Relaxed structures from a DFT study of Re on Si's site in Si2ON2 (Cmc21)

They can include metastable forms and reference structures, such as a clean host or a free molecule. Learned potentials proposed many of the starting structures, and made any amorphous part.

A periodic cell (N32O16ReSi31, charge +3), relaxed in HSE06:
80
Lattice="8.8846 -5.5009 0 -8.8846 -5.5009 0 0 -5.5009 -9.712" pbc="T T T"
Si -1.563 -10.189 -9.708
O -0.13 -15.294 -9.493
O 4.471 -12.618 -9.491
O -4.472 -12.53 -9.485
O 0.002 -9.843 -9.451
N 1.938 -11.693 -8.959
N 6.91 -11.68 -8.954
N 2.501 -8.961 -8.962
N -2.482 -8.945 -8.95
N -2.593 -14.412 -8.941
N 2.554 -14.393 -8.913
N -6.919 -11.694 -8.948
N -1.944 -11.687 -8.945
Si -1.563 -11.841 -7.272
Si 1.556 -11.835 -7.277
Si -2.813 -9.091 -7.273
Si 2.873 -9.107 -7.276
Si -1.606 -6.318 -7.278
Si -5.937 -9.074 -7.155
Si 5.988 -9.067 -7.247
Si 1.553 -6.35 -7.173
O 0.006 -12.214 -7.052
O -0.007 -6.647 -7.128
O -4.399 -9.451 -7.046
O 4.426 -9.424 -7.001
N -2.514 -13.06 -6.518
N 2.53 -13.056 -6.53
N -6.944 -10.311 -6.537
N -1.893 -10.322 -6.519
N 1.913 -10.321 -6.537
N 6.943 -10.31 -6.534
N -2.494 -7.572 -6.526
N 2.518 -7.574 -6.538
Si 1.551 -10.161 -4.871
Si -5.98 -7.414 -4.855
Si -2.86 -7.414 -4.853
Si 2.902 -7.4 -4.865
Si -1.577 -4.669 -4.856
Si -1.56 -10.164 -4.842
Si 6.027 -7.415 -4.844
Si 1.548 -4.66 -4.842
O 0.008 -9.827 -4.552
O -4.431 -7.079 -4.593
O 4.454 -7.084 -4.574
O -0.006 -4.331 -4.617
N -1.921 -11.681 -4.093
N 1.933 -11.688 -4.124
N -6.387 -8.928 -4.119
N -2.508 -8.93 -4.105
N 2.522 -8.93 -4.134
N 6.392 -8.929 -4.1
N -1.934 -6.178 -4.104
N 1.935 -6.185 -4.12
Si 2.997 -8.997 -2.523
Si -7.355 -6.453 -2.516
Si 1.528 -6.344 -2.457
Si 2.865 -3.631 -2.459
Si -2.903 -9.054 -2.448
Si -1.577 -6.341 -2.433
Si 7.28 -6.31 -2.425
Si -2.807 -3.59 -2.431
O -4.464 -9.396 -2.166
O 4.486 -9.406 -2.153
O -0.012 -6.712 -2.181
O -0.005 -12.024 -2.098
N -2.019 -10.316 -1.673
N 2.049 -10.349 -1.73
N -6.429 -7.61 -1.688
N -2.524 -7.562 -1.671
N 2.47 -7.603 -1.673
N 6.426 -7.585 -1.669
N 1.936 -4.854 -1.683
N -1.916 -4.832 -1.669
Si 2.933 -2.045 -0.06
Si -2.881 -7.389 -0.003
Si 2.921 -7.303 -0.049
Si 1.543 -4.687 -0.016
Si 7.082 -4.677 -0.008
Re -7.307 -4.644 -0.03
Si -2.833 -1.959 -0.005

A periodic cell (N32O16ReSi31, charge +2, net moment 1 μB), relaxed in HSE06:
80
Lattice="8.8846 -5.5009 0 -8.8846 -5.5009 0 0 -5.5009 -9.712" pbc="T T T"
Si -1.56 -10.192 -9.709
Re -7.356 -10.101 -9.708
O -0.182 -15.125 -9.556
O -4.456 -12.524 -9.503
O 4.502 -12.55 -9.503
O 0.008 -9.856 -9.454
N -1.938 -11.696 -8.951
N 1.962 -11.691 -8.954
N 6.96 -11.68 -8.963
N 2.513 -8.951 -8.96
N -2.483 -8.944 -8.952
N -2.632 -14.429 -8.947
N 2.62 -14.373 -8.9
N -6.909 -11.713 -8.948
Si -1.559 -11.846 -7.279
Si 1.568 -11.839 -7.279
Si -2.821 -9.091 -7.273
Si 2.865 -9.101 -7.274
Si 5.976 -9.073 -7.253
Si -1.59 -6.319 -7.279
Si -5.941 -9.069 -7.176
Si 1.56 -6.353 -7.216
O 0.011 -12.213 -7.058
O -0.005 -6.644 -7.076
O -4.396 -9.443 -7.008
O 4.418 -9.423 -6.976
N -2.509 -13.068 -6.524
N 2.528 -13.058 -6.518
N -6.941 -10.316 -6.544
N -1.893 -10.326 -6.527
N 1.911 -10.322 -6.535
N 6.935 -10.313 -6.537
N -2.494 -7.569 -6.531
N 2.507 -7.577 -6.532
Si 1.556 -10.17 -4.864
Si -2.863 -7.421 -4.857
Si 2.892 -7.412 -4.861
Si 6.022 -7.424 -4.85
Si -1.579 -4.675 -4.859
Si 1.554 -4.67 -4.85
Si -1.56 -10.174 -4.848
Si -5.991 -7.419 -4.847
O 0.006 -9.838 -4.56
O -4.433 -7.092 -4.59
O 4.45 -7.091 -4.59
O -0.006 -4.344 -4.626
N -1.929 -11.689 -4.101
N 1.933 -11.693 -4.119
N -6.394 -8.933 -4.113
N -2.504 -8.936 -4.112
N 2.513 -8.933 -4.124
N 6.387 -8.938 -4.101
N -1.937 -6.184 -4.105
N 1.943 -6.186 -4.111
Si -2.901 -9.067 -2.452
Si 2.949 -9.035 -2.49
Si -7.347 -6.42 -2.489
Si -1.57 -6.347 -2.433
Si 1.55 -6.346 -2.442
Si 7.281 -6.326 -2.431
Si -2.832 -3.6 -2.43
Si 2.857 -3.615 -2.448
O -4.465 -9.39 -2.182
O 4.467 -9.419 -2.163
O -0.002 -6.699 -2.187
O -0.015 -12.068 -2.123
N 1.99 -10.353 -1.739
N -2.033 -10.337 -1.678
N -6.424 -7.603 -1.681
N -2.504 -7.579 -1.673
N 2.485 -7.601 -1.662
N 6.422 -7.598 -1.673
N -1.926 -4.84 -1.669
N 1.943 -4.85 -1.676
Si -2.883 -7.401 -0.008
Si 2.95 -7.329 -0.028
Si 1.563 -4.686 -0.006
Si 7.107 -4.663 -0.013
Si 2.922 -1.998 -0.039
Si -2.82 -1.946 -0.007

A periodic cell (N32O16ReSi31, charge +1, net moment 2 μB), relaxed in HSE06:
80
Lattice="8.8846 -5.5009 0 -8.8846 -5.5009 0 0 -5.5009 -9.712" pbc="T T T"
Si -1.563 -10.195 -9.706
Si 7.089 -10.143 -9.704
O -4.499 -12.5 -9.52
O 4.506 -12.53 -9.532
O 0.009 -9.877 -9.45
O -0.263 -15.07 -9.432
N -6.981 -11.739 -8.96
N -1.963 -11.698 -8.952
N 1.967 -11.697 -8.957
N 6.956 -11.674 -8.953
N 2.517 -8.958 -8.962
N 2.664 -14.38 -8.907
N -2.48 -8.939 -8.949
N 6.17 -8.928 -8.95
Si 1.574 -11.854 -7.285
Si -1.559 -11.848 -7.285
Si -2.812 -9.086 -7.267
Si 2.85 -9.099 -7.275
Si -1.576 -6.308 -7.274
Si 1.572 -6.344 -7.256
Si -5.923 -9.086 -7.211
Si 5.949 -9.068 -7.25
O 0.01 -12.22 -7.073
O -4.373 -9.437 -6.968
O -0.002 -6.615 -7.025
O 4.4 -9.419 -6.941
N -2.511 -13.063 -6.524
N 2.533 -13.074 -6.528
N -6.91 -10.326 -6.544
N -1.876 -10.324 -6.528
N 1.907 -10.333 -6.54
N 6.917 -10.304 -6.536
N -2.479 -7.566 -6.528
N 2.491 -7.582 -6.531
Si 1.574 -10.184 -4.862
Si -5.995 -7.439 -4.858
Si -2.86 -7.42 -4.857
Si 2.891 -7.427 -4.867
Si -1.571 -4.671 -4.865
Si 1.572 -4.69 -4.864
Si -1.545 -10.17 -4.848
Si 6.027 -7.415 -4.848
O 0.02 -9.841 -4.564
O -4.433 -7.111 -4.599
O 4.454 -7.094 -4.601
O 0.006 -4.364 -4.644
N -1.928 -11.678 -4.095
N 1.935 -11.713 -4.135
N -6.391 -8.951 -4.117
N -2.484 -8.93 -4.107
N 2.534 -8.948 -4.129
N 6.418 -8.922 -4.1
N -1.947 -6.175 -4.101
N 1.948 -6.201 -4.107
Si 2.949 -9.071 -2.48
Si -7.304 -6.389 -2.48
Si -2.901 -9.068 -2.45
Si 1.555 -6.364 -2.439
Si -1.576 -6.346 -2.43
Si 7.31 -6.311 -2.423
Si -2.809 -3.581 -2.43
Si 2.852 -3.623 -2.448
O -4.464 -9.408 -2.204
O 4.497 -9.371 -2.18
O -0.008 -6.705 -2.195
O 0.01 -12.044 -2.14
N 2.067 -10.384 -1.766
N -2.024 -10.326 -1.668
N -6.434 -7.627 -1.688
N -2.522 -7.572 -1.671
N 2.476 -7.619 -1.66
N 6.46 -7.589 -1.665
N 1.942 -4.864 -1.676
N -1.919 -4.836 -1.668
Re 1.454 -10.05 -0.015
Si -2.936 -7.393 -0.007
Si 2.948 -7.359 -0.021
Si 1.573 -4.694 -0.003
Si 2.857 -1.964 -0.031
Si -2.817 -1.936 -0.006

A periodic cell (N32O16ReSi31, net moment 1 μB), relaxed in HSE06:
80
Lattice="8.8846 -5.5009 0 -8.8846 -5.5009 0 0 -5.5009 -9.712" pbc="T T T"
Re 1.386 -15.54 -9.615
O -0.329 -14.942 -9.488
O -4.494 -12.502 -9.545
O 4.524 -12.475 -9.535
O 0.01 -9.893 -9.456
N -1.966 -11.709 -8.962
N 1.971 -11.715 -8.957
N 6.989 -11.672 -8.969
N 2.539 -8.987 -8.963
N -2.482 -8.938 -8.956
N 6.116 -8.948 -8.963
N 1.905 -6.299 -8.959
N -6.147 -8.874 -8.908
Si -1.561 -11.857 -7.296
Si 1.578 -11.867 -7.287
Si -2.815 -9.086 -7.273
Si 2.841 -9.109 -7.271
Si 5.932 -9.077 -7.261
Si 1.576 -6.358 -7.286
Si -1.562 -6.307 -7.285
Si -5.917 -9.081 -7.229
O 0.006 -12.227 -7.079
O -0.001 -6.613 -6.995
O -4.366 -9.429 -6.931
O 4.392 -9.427 -6.915
N -6.9 -10.336 -6.557
N -2.517 -13.071 -6.536
N 2.524 -13.081 -6.515
N -1.876 -10.33 -6.542
N 1.903 -10.348 -6.535
N 6.91 -10.307 -6.546
N -2.476 -7.562 -6.54
N 2.475 -7.602 -6.521
Si -1.549 -10.184 -4.86
Si 2.875 -7.451 -4.86
Si -2.864 -7.427 -4.868
Si 6.014 -7.428 -4.858
Si -1.575 -4.677 -4.874
Si 1.575 -4.703 -4.881
Si 1.577 -10.2 -4.85
Si -6.009 -7.445 -4.847
O 0.003 -4.374 -4.664
O 0.013 -9.862 -4.576
O -4.436 -7.127 -4.604
O 4.443 -7.108 -4.616
N -1.946 -11.687 -4.109
N 1.935 -11.721 -4.119
N -6.399 -8.964 -4.12
N 2.52 -8.96 -4.114
N -2.482 -8.937 -4.122
N 6.408 -8.934 -4.105
N -1.952 -6.182 -4.108
N 1.945 -6.208 -4.11
Si -2.903 -9.083 -2.463
Si 2.896 -9.11 -2.438
Si -7.311 -6.367 -2.444
Si -1.571 -6.355 -2.436
Si 1.571 -6.372 -2.437
Si 7.304 -6.333 -2.436
Si -2.843 -3.597 -2.434
Si 2.841 -3.623 -2.45
O -0.009 -12.116 -2.182
O -4.468 -9.412 -2.227
O 4.473 -9.401 -2.19
O -0.002 -6.701 -2.206
N 1.998 -10.38 -1.739
N -2.04 -10.349 -1.684
N -6.437 -7.637 -1.689
N -2.514 -7.589 -1.681
N 2.512 -7.601 -1.671
N 6.438 -7.603 -1.676
N 1.941 -4.868 -1.676
N -1.929 -4.845 -1.675
Si -2.942 -7.408 -0.019
Si 2.97 -7.385 -0.02
Si -1.565 -4.699 -0.001
Si 1.585 -4.711 0
Si 7.093 -4.627 -0.008
Si 2.853 -1.971 -0.032
Si -2.816 -1.925 -0.013

A periodic cell (N32O16ReSi31, charge -1), relaxed in HSE06:
80
Lattice="8.8846 -5.5009 0 -8.8846 -5.5009 0 0 -5.5009 -9.712" pbc="T T T"
Si -1.565 -10.181 -9.709
Si 7.103 -10.089 -9.679
Re 1.328 -15.573 -9.574
O 4.518 -12.446 -9.576
O -4.533 -12.478 -9.536
O 0.016 -9.898 -9.457
O -0.374 -14.916 -9.274
N -1.992 -11.687 -8.961
N 1.957 -11.736 -8.969
N 6.965 -11.65 -8.954
N 2.577 -9.036 -8.975
N -2.477 -8.914 -8.956
N 6.06 -8.928 -8.962
N 1.794 -6.424 -8.999
N -6.132 -8.871 -8.943
Si 1.578 -11.888 -7.299
Si -1.57 -11.839 -7.298
Si -5.936 -9.11 -7.287
Si -2.828 -9.068 -7.274
Si 2.833 -9.116 -7.274
Si 5.916 -9.057 -7.255
Si 1.56 -6.354 -7.337
Si -1.564 -6.286 -7.278
O -0.006 -12.206 -7.086
O -0.015 -6.589 -6.951
O -4.371 -9.42 -6.943
O 4.385 -9.41 -6.885
N -6.857 -10.374 -6.55
N -2.52 -13.051 -6.531
N 2.499 -13.114 -6.526
N 1.915 -10.372 -6.54
N -1.882 -10.311 -6.54
N 6.891 -10.288 -6.538
N 2.444 -7.617 -6.527
N -2.48 -7.548 -6.536
Si -1.54 -10.166 -4.86
Si 1.596 -10.224 -4.85
Si -6.019 -7.477 -4.863
Si 2.864 -7.476 -4.872
Si -2.866 -7.414 -4.867
Si 6.014 -7.404 -4.851
Si -1.566 -4.66 -4.877
Si 1.594 -4.736 -4.897
O 0.019 -4.388 -4.682
O 0.027 -9.872 -4.592
O -4.443 -7.147 -4.619
O 4.437 -7.114 -4.628
N -1.959 -11.656 -4.094
N 1.941 -11.748 -4.128
N -6.383 -8.998 -4.13
N 2.535 -8.986 -4.114
N -2.454 -8.912 -4.109
N 6.448 -8.9 -4.102
N -1.971 -6.157 -4.102
N 1.935 -6.237 -4.113
Si -2.886 -9.073 -2.451
Si 2.855 -3.655 -2.462
Si 2.909 -9.138 -2.423
Si -7.261 -6.358 -2.43
Si 1.565 -6.396 -2.443
Si -1.585 -6.338 -2.432
Si 7.344 -6.298 -2.423
Si -2.81 -3.558 -2.433
O 0.025 -12.106 -2.213
O -4.446 -9.454 -2.245
O 4.511 -9.337 -2.207
O -0.019 -6.702 -2.212
N 2.108 -10.429 -1.715
N -1.982 -10.306 -1.66
N -6.417 -7.678 -1.711
N -2.544 -7.562 -1.676
N 2.506 -7.612 -1.691
N 6.477 -7.571 -1.667
N 1.942 -4.891 -1.685
N -1.916 -4.822 -1.673
Si -2.984 -7.385 -0.011
Si 2.964 -7.404 -0.04
Si 1.593 -4.732 -0.006
Si 2.821 -2 -0.042
Si -2.821 -1.897 -0.013

A periodic cell (N32O16ReSi31, charge -2, net moment 1 μB), relaxed in HSE06:
80
Lattice="8.8846 -5.5009 0 -8.8846 -5.5009 0 0 -5.5009 -9.712" pbc="T T T"
Si 2.985 -12.892 -9.71
Si 1.567 -10.171 -9.705
Re 0.982 -15.276 -9.554
O 4.535 -12.395 -9.595
O -4.441 -12.669 -9.504
O -0.033 -9.913 -9.486
O 0.2 -13.82 -9.168
N -2.482 -14.548 -9.016
N -6.997 -11.662 -8.978
N -1.973 -11.742 -8.967
N -2.555 -8.991 -8.975
N -6.019 -8.873 -8.954
N 2.454 -8.904 -8.964
N -1.863 -6.29 -8.974
N 2.021 -11.65 -8.947
Si 6.035 -9.148 -7.353
Si -1.539 -11.884 -7.312
Si 1.615 -11.823 -7.289
Si -5.921 -9.057 -7.306
Si -2.854 -9.122 -7.281
Si 2.871 -9.055 -7.304
Si -1.519 -6.378 -7.311
Si 1.591 -6.288 -7.327
O 4.448 -9.396 -7.087
O 0.037 -12.102 -7.016
O 0.039 -6.649 -6.954
O -4.387 -9.415 -6.861
N -2.444 -13.149 -6.566
N -1.928 -10.376 -6.555
N 2.52 -13.061 -6.517
N 6.917 -10.39 -6.549
N -6.883 -10.296 -6.539
N 1.974 -10.305 -6.525
N -2.437 -7.623 -6.537
N 2.515 -7.549 -6.541
Si -1.565 -10.234 -4.881
Si 1.589 -10.168 -4.853
Si -2.853 -7.485 -4.875
Si 6.032 -7.497 -4.904
Si -6.011 -7.416 -4.852
Si 2.879 -7.425 -4.871
Si -1.568 -4.737 -4.887
Si 1.596 -4.668 -4.882
O 4.469 -7.151 -4.659
O 0.003 -4.398 -4.66
O -0.001 -9.888 -4.638
O -4.42 -7.139 -4.626
N -1.941 -11.753 -4.152
N 1.976 -11.668 -4.1
N -2.496 -8.998 -4.119
N 6.386 -9.003 -4.126
N -6.422 -8.911 -4.093
N 2.475 -8.906 -4.097
N -1.933 -6.242 -4.115
N 1.998 -6.158 -4.102
Si 7.298 -6.403 -2.473
Si -2.9 -3.651 -2.453
Si -2.877 -9.158 -2.44
Si 2.815 -9.093 -2.394
Si -1.559 -6.394 -2.441
Si -7.342 -6.282 -2.417
Si 1.609 -6.321 -2.43
Si 2.841 -3.544 -2.421
O -0.017 -12.235 -2.277
O 4.409 -9.451 -2.231
O -4.47 -9.38 -2.22
O 0.027 -6.652 -2.235
N -2.028 -10.44 -1.712
N 1.809 -10.274 -1.718
N -2.46 -7.65 -1.691
N 6.416 -7.668 -1.703
N -6.406 -7.538 -1.679
N 2.55 -7.535 -1.679
N -1.983 -4.897 -1.685
N 1.929 -4.8 -1.672
Si 7.507 -4.778 -0.058
Si -2.864 -7.524 -0.015
Si -1.613 -4.734 -0.011
Si -2.841 -1.947 -0.031
Si 2.826 -1.86 0

A periodic cell (N32O16ReSi31, charge -3), relaxed in HSE06:
80
Lattice="8.8846 -5.5009 0 -8.8846 -5.5009 0 0 -5.5009 -9.712" pbc="T T T"
Si -2.94 -12.905 -9.675
Si -1.655 -10.107 -9.676
Si 2.763 -7.483 -9.687
Si -2.889 -7.308 -9.675
Si -1.384 -15.55 -9.65
O 4.42 -12.488 -9.501
N -4.802 -10.123 -9.522
O -0.053 -9.906 -9.472
Re -6.43 -9.841 -9.516
O -4.518 -12.787 -9.429
O 0.091 -15.15 -9.336
N 1.875 -11.786 -9.012
N 2.469 -9.048 -8.969
N -2.479 -14.378 -8.928
N -2.068 -11.611 -8.931
N 6.958 -11.586 -8.933
N -2.453 -8.801 -8.885
N 1.803 -6.358 -8.949
Si 1.537 -11.902 -7.33
Si -1.632 -11.773 -7.279
Si -6.053 -9.204 -7.301
Si 2.83 -9.12 -7.295
Si 5.991 -9.03 -7.283
Si -1.575 -6.26 -7.265
Si 1.533 -6.345 -7.312
Si -2.914 -8.997 -7.236
O -0.065 -12.112 -7.075
O 4.424 -9.386 -7.046
O -0.043 -6.621 -6.932
O -4.445 -9.29 -6.833
N 2.385 -13.158 -6.537
N -2.548 -13.012 -6.51
N 1.948 -10.398 -6.548
N -1.98 -10.263 -6.508
N 6.908 -10.257 -6.494
N 2.425 -7.629 -6.534
N -2.516 -7.487 -6.492
N 1.952 -4.912 -6.431
Si 1.566 -10.216 -4.865
Si -6.085 -7.471 -4.887
Si 2.794 -7.449 -4.875
Si -1.6 -10.121 -4.839
Si -2.921 -7.365 -4.833
Si 5.954 -7.353 -4.841
Si 1.53 -4.701 -4.833
Si -1.606 -4.605 -4.831
O -0.018 -9.868 -4.654
O -4.507 -7.107 -4.632
O 4.372 -7.068 -4.641
O -0.034 -4.321 -4.571
N 1.874 -11.747 -4.138
N -2.037 -11.599 -4.064
N -6.405 -8.97 -4.089
N 2.462 -8.95 -4.15
N -2.48 -8.855 -4.062
N 6.416 -8.83 -4.083
N 1.832 -6.218 -4.131
N -2.041 -6.097 -4.059
Si 1.516 -6.291 -2.466
O 4.417 -9.328 -2.404
Si 2.794 -9.056 -2.419
Si -2.864 -9.047 -2.384
Si -7.346 -6.307 -2.423
Si -1.642 -6.258 -2.39
Si 7.3 -6.27 -2.396
Si 2.85 -3.568 -2.417
Si -2.914 -3.494 -2.424
O -0.042 -12.217 -2.246
O -4.445 -9.404 -2.194
O -0.068 -6.586 -2.18
N 1.862 -10.3 -1.832
N 2.56 -7.426 -1.847
N -6.411 -7.575 -1.679
N 1.882 -4.792 -1.693
N -1.889 -10.25 -1.633
N -2.554 -7.511 -1.643
N 6.357 -7.502 -1.641
N -2.012 -4.745 -1.643
Si 2.863 -7.529 -0.126
Si 1.524 -4.753 -0.007

A periodic cell (N32O16ReSi31, charge -4, net moment 1 μB), relaxed in HSE06:
80
Lattice="8.8846 -5.5009 0 -8.8846 -5.5009 0 0 -5.5009 -9.712" pbc="T T T"
Si 2.918 -12.906 -9.68
Si 1.59 -10.158 -9.689
Si 2.927 -7.43 -9.69
O -4.348 -12.731 -9.557
O -0.005 -9.859 -9.505
O 4.486 -12.513 -9.436
N 7.034 -11.763 -9.132
N -2.407 -14.488 -9.011
N -1.908 -11.718 -9.007
N -2.524 -8.968 -9.021
N 2.574 -14.365 -8.919
N -6.697 -11.682 -8.908
N 1.966 -11.653 -8.921
N 2.511 -8.95 -8.914
O 8.658 -10.323 -8.38
Si -1.192 -6.079 -7.549
Si 6.071 -9.119 -7.359
Si -1.567 -11.832 -7.326
Si -5.969 -9.047 -7.297
Si -2.804 -8.987 -7.317
Si 1.697 -6.293 -7.322
Si 1.601 -11.819 -7.248
Si 2.903 -9.08 -7.247
O 4.487 -9.418 -7.095
O 0.01 -12.117 -7.048
O -4.375 -9.291 -6.995
O 0.169 -6.774 -6.93
N -2.492 -13.085 -6.585
N -1.936 -10.319 -6.592
N -2.334 -7.508 -6.623
N 2.485 -13.057 -6.467
N -6.802 -10.321 -6.49
N 2.001 -10.327 -6.453
N 6.916 -10.349 -6.532
N 2.575 -7.581 -6.484
Si -2.792 -7.42 -4.985
Si -1.582 -10.205 -4.909
Si 6.015 -7.478 -4.91
Si -1.541 -4.713 -4.908
Si 1.632 -4.662 -4.866
Si 1.598 -10.197 -4.759
Si 2.861 -7.461 -4.805
Si -5.991 -7.381 -4.799
O -4.382 -7.106 -4.684
O 0.039 -4.375 -4.674
O -0.006 -9.947 -4.645
O 4.453 -7.204 -4.598
N -2.008 -11.705 -4.18
N -2.47 -8.938 -4.17
N 6.421 -8.975 -4.145
N -6.378 -8.908 -4.079
N -1.892 -6.21 -4.13
N 2.014 -6.147 -4.081
N 2.002 -11.667 -3.971
N 2.409 -8.903 -3.989
Si -2.814 -9.144 -2.48
Si -1.521 -6.365 -2.467
Si 7.251 -6.404 -2.491
Si -2.915 -3.642 -2.483
O 8.784 -6.937 -2.449
Si 1.657 -6.289 -2.409
Si 2.889 -3.552 -2.415
O 4.412 -9.494 -2.292
O -4.417 -9.365 -2.253
Si 2.787 -9.099 -2.242
O 0.066 -6.579 -2.217
Si -7.446 -6.327 -2.224
N -2.039 -10.448 -1.733
N -2.419 -7.623 -1.734
N 6.301 -7.641 -1.743
N 2.682 -7.411 -1.681
N -1.954 -4.864 -1.713
N -6.394 -7.607 -1.629
N 1.966 -4.779 -1.648
N 0.004 -9.299 -0.979
Re 1.514 -10.127 -0.578
Si -2.779 -7.516 -0.057
Si -2.867 -1.923 -0.056
Si -1.241 -10.16 -0.035
Si -1.583 -4.692 -0.043

A periodic cell (N32O16ReSi31, charge -5), relaxed in HSE06:
80
Lattice="8.8846 -5.5009 0 -8.8846 -5.5009 0 0 -5.5009 -9.712" pbc="T T T"
Si 2.923 -12.921 -9.688
Si 1.603 -10.16 -9.692
Si 2.917 -7.404 -9.703
O -4.355 -12.717 -9.552
O 0.004 -9.867 -9.504
O 4.496 -12.529 -9.431
N 7.045 -11.749 -9.126
N -2.429 -14.483 -9.005
N -1.91 -11.716 -9.008
N -2.508 -8.963 -9.017
N 2.553 -14.355 -8.904
N -6.715 -11.692 -8.893
N 1.979 -11.654 -8.923
N 2.518 -8.947 -8.922
O 8.649 -10.29 -8.338
Si -1.184 -6.053 -7.55
Si 6.061 -9.116 -7.356
Si -1.564 -11.832 -7.329
Si 1.609 -11.825 -7.255
Si -5.974 -9.051 -7.299
Si 2.895 -9.076 -7.253
Si -2.804 -8.987 -7.316
Si 1.693 -6.297 -7.317
O 0.014 -12.12 -7.056
O 4.479 -9.412 -7.082
O -4.375 -9.301 -7.001
O 0.16 -6.763 -6.907
N -2.488 -13.084 -6.584
N -1.935 -10.321 -6.592
N -2.342 -7.512 -6.616
N 2.487 -13.061 -6.463
N -6.794 -10.328 -6.482
N 1.998 -10.33 -6.463
N 6.896 -10.349 -6.522
N 2.565 -7.587 -6.476
Si -2.792 -7.425 -4.979
Si -1.577 -10.206 -4.907
Si 6.023 -7.477 -4.907
Si -1.54 -4.716 -4.905
Si 1.639 -4.677 -4.86
Si 1.605 -10.2 -4.76
Si 2.866 -7.482 -4.796
Si -5.994 -7.387 -4.795
O -0.001 -9.946 -4.664
O -4.383 -7.118 -4.679
O 0.043 -4.392 -4.681
O 4.46 -7.202 -4.608
N -2.003 -11.704 -4.183
N -2.462 -8.939 -4.166
N 6.443 -8.967 -4.143
N -6.38 -8.917 -4.079
N -1.895 -6.211 -4.126
N 2.019 -6.161 -4.077
N 2.006 -11.671 -3.982
N 2.425 -8.922 -3.995
Si -2.809 -9.148 -2.472
O 8.795 -6.938 -2.478
Si -1.519 -6.37 -2.462
Si 7.266 -6.401 -2.487
Si -2.909 -3.639 -2.483
Si 1.67 -6.313 -2.401
Si 2.884 -3.554 -2.412
O 4.425 -9.476 -2.337
O -4.419 -9.356 -2.266
Si 2.762 -9.17 -2.206
O 0.07 -6.567 -2.223
Si -7.432 -6.288 -2.212
N -2.084 -10.471 -1.729
N -2.448 -7.609 -1.737
N 6.327 -7.649 -1.735
N 2.704 -7.424 -1.683
N -1.946 -4.864 -1.712
N -6.411 -7.62 -1.632
N 1.976 -4.794 -1.649
N -0.077 -9.23 -1.032
Re 1.481 -10.107 -0.61
Si -2.791 -7.513 -0.058
Si -2.85 -1.913 -0.054
Si -1.212 -10.122 -0.036
Si -1.576 -4.691 -0.044

A periodic cell (N32O16ReSi31, charge -1, net moment 2 μB), relaxed in HSE06:
80
Lattice="8.8846 -5.5009 0 -8.8846 -5.5009 0 0 -5.5009 -9.712" pbc="T T T"
Si -2.877 -12.949 -9.694
Si 2.863 -12.95 -9.693
Si -1.573 -10.174 -9.7
Si -2.848 -7.376 -9.694
O -4.451 -12.605 -9.486
O 4.443 -12.623 -9.481
O 0.01 -9.871 -9.492
N 6.952 -11.626 -8.955
N 2.531 -8.982 -8.962
N 1.911 -6.269 -8.976
N -2.572 -14.47 -8.941
N 2.435 -14.375 -8.865
N -1.974 -11.676 -8.943
N 1.95 -11.694 -8.95
N -2.466 -8.906 -8.946
Si 1.572 -11.873 -7.284
Si -1.578 -11.843 -7.281
Si -6.012 -9.107 -7.26
Si -2.858 -9.075 -7.281
Si 2.863 -9.113 -7.283
Si 5.99 -9.097 -7.28
Si 1.568 -6.359 -7.32
Si -1.568 -6.314 -7.297
O -0.007 -12.174 -7.039
O -4.428 -9.412 -7.04
O 4.427 -9.419 -6.975
O -0.005 -6.645 -7.007
N -2.503 -13.083 -6.52
N 2.495 -13.103 -6.504
N -6.913 -10.371 -6.516
N 1.941 -10.36 -6.533
N -1.938 -10.326 -6.523
N 6.935 -10.319 -6.512
N -2.49 -7.565 -6.524
N 2.472 -7.609 -6.532
Si 1.581 -10.229 -4.859
Si -6.001 -7.479 -4.854
Si 2.863 -7.466 -4.87
Si -2.858 -7.431 -4.851
Si 6.011 -7.433 -4.85
Si 1.581 -4.726 -4.854
Si -1.566 -10.187 -4.85
Si -1.569 -4.678 -4.845
O 0.012 -9.898 -4.607
O -4.435 -7.14 -4.601
O 4.433 -7.131 -4.62
O 0.012 -4.379 -4.61
N 1.933 -11.759 -4.138
N -1.971 -11.684 -4.09
N -6.363 -8.994 -4.1
N 2.51 -8.979 -4.119
N -2.462 -8.93 -4.094
N 6.403 -8.932 -4.08
N -1.963 -6.178 -4.085
N 1.945 -6.234 -4.094
Si -7.319 -6.449 -2.475
Si -2.828 -9.1 -2.415
Si 2.863 -9.132 -2.443
Si 1.573 -6.378 -2.422
Si -1.585 -6.335 -2.413
Si 7.317 -6.339 -2.417
Si -2.875 -3.578 -2.409
Si 2.91 -3.647 -2.429
O -4.401 -9.463 -2.202
O 4.438 -9.427 -2.185
O 8.876 -6.769 -2.243
O -0.009 -6.637 -2.208
N 1.933 -10.434 -1.802
N -1.874 -10.322 -1.674
N -6.375 -7.647 -1.687
N -2.51 -7.577 -1.666
N 2.48 -7.632 -1.666
N 6.377 -7.567 -1.661
N 1.981 -4.879 -1.668
N -1.957 -4.824 -1.657
Re 1.134 -10.059 -0.087
O -0.221 -8.754 -0.091
Si -1.382 -10.038 0
Si 1.587 -4.7 0
Si 2.863 -1.95 -0.005
